Monoclinic AgInSe2 from first principles

This crystal was derived from AgInTe2 (Pna21; itself a constructed crystal) by rearranging the Ag and In atoms into a pattern of space group P21, then replacing Te by Se.

How was it computed?
Structure relaxed by r2SCAN in the program VASP. Also run on that structure: the hybrid HSE06 (VASP). Relaxed separately: PBEsol (VASP).

Computing times, on virtual CPUs of a shared Intel Xeon server
Method | k-points | One run
r2SCAN (VASP) | 4×3×4 | not given
r2SCAN (GPAW) | 4×3×4 | 26 min on 8 CPUs
PBEsol (VASP) | 4×3×4 | not given
r2SCAN+rVV10 (VASP) | 4×3×4 | not given
MS0 (VASP) | 4×3×4 | not given
HSE12s (VASP) | 2×2×2 | not given
HSE06 (VASP) | 2×2×2 | not given
One run is the wall time to compute the 16-atom cell from scratch, at fixed geometry with those k-points, plus any analysis of its bands, orbitals and charges, which differs between methods.

Where are the atoms?
The crystal is monoclinic (P21). Its primitive cell in extended XYZ format, in Å:
16
Lattice="7.3899 0.0302 0 0.0023 8.682 0 0 0 7.0468" pbc="T T T"
Ag 0.756 1.032 7.002
Ag 6.652 7.595 3.474
Ag 3.044 5.471 3.478
Ag 4.54 7.621 6.997
In 4.314 3.277 0.099
In 0.66 5.478 0.011
In 6.876 3.256 3.623
In 3.14 1.025 3.535
Se 0.569 5.41 4.436
Se 6.843 3.272 0.934
Se 3.231 1.094 0.912
Se 4.235 7.604 4.407
Se 0.651 1.055 4.359
Se 6.957 7.611 0.884
Se 3.15 5.449 0.836
Se 4.347 3.261 4.458

What does the calculation predict?
Band gap (eV): r2SCAN gives 0.10, HSE06 gives 0.63, PBEsol gives 0.00
Formation energy (eV/atom): r2SCAN gives −0.494, PBEsol gives −0.334
Volume per atom (Å³): r2SCAN gives 28.26, PBEsol gives 27.45

The r2SCAN gap is so narrow that the bands may be crossed or inverted.

What has been measured?
A sample of this composition has been made, with a cell that fits I-42d (quoted by Ozaki and Adachi, 2006).

What is known of its stability?
At 0 K, the machine-learned potential MACE-MPA-0 finds no imaginary vibration at the zone centre.